Computed properties of MgAg2SnS4 (P-42m)

The starting structure is a calculated one, made by putting other elements into a structure from the Materials Project or the Crystallography Open Database and relaxing it with the learned potential PET-OMat.

VASP relaxed the cell in r2SCAN, with PBE PAW potentials (Mg, S, Ag, Sn_d), a 450 eV cutoff, Gaussian smearing of 0.02 eV. That geometry also served for the hybrid HSE06 (VASP). A copy was also relaxed with PBEsol (VASP).

Computing times, on virtual CPUs of a shared Intel Xeon server
Method | k-points | One run
r2SCAN (VASP) | 5×5×5 | not given
r2SCAN (GPAW) | 5×5×5 | 2.7 min on 2 CPUs
PBEsol (VASP) | 5×5×5 | not given
SCAN (VASP) | 5×5×5 | not given
OFR2 (VASP) | 5×5×5 | not given
r2SCAN0 (VASP) | 3×3×3 | not given
HSE06 (VASP) | 3×3×3 | not given
One run is the wall time to compute the 8-atom cell from scratch, at fixed geometry with those k-points, plus any analysis of its bands, orbitals and charges, which differs between methods. Semilocal runs correct the energies, forces and stresses of HSE06 (VASP) for a coarse k-mesh, and a single run's time leaves them out.

The formation energy's elemental references include the S8 molecule. The HSE06 k-mesh is coarse, which can put its gap about 0.1 eV off.

Property | r2SCAN | HSE06 | PBEsol
Band gap (eV) | 0.94 | 1.63 | 0.42
Formation energy (eV/atom) | −0.657 | n/a | −0.534
Volume per atom (Å³) | 23.80 | n/a | 23.19
Harmonic-mean electron mass (m_e) | 0.201 | 0.222 | 0.121
Harmonic-mean hole mass (m_e) | 0.48 | 0.52 | 0.28

In r2SCAN the gap is direct; the valence edge is mainly S p and Ag d. r2SCAN0 typically makes a semiconductor's gap 0.7 eV too wide. The hybrid r2SCAN0 in the program VASP disagrees on the band gap, giving 2.49 eV.

At 0 K, PBEsol finds no imaginary vibration at the zone centre.

The crystal is tetragonal (P-42m). Its primitive cell in fractional coordinates:
a, b, c = 5.647, 5.647, 5.971 Å; α, β, γ = 90°, 90°, 90°
Mg 0.5 0.5 0.5
S 0.2473 0.2473 0.2653
S 0.2473 0.7527 0.7347
S 0.7527 0.7527 0.2653
S 0.7527 0.2473 0.7347
Ag 0.5 0 0
Ag 0 0.5 0
Sn 0 0 0.5

Mg has 4 S at 2.46 Å; Ag has 4 S at 2.55 Å; Sn has 4 S at 2.42 Å.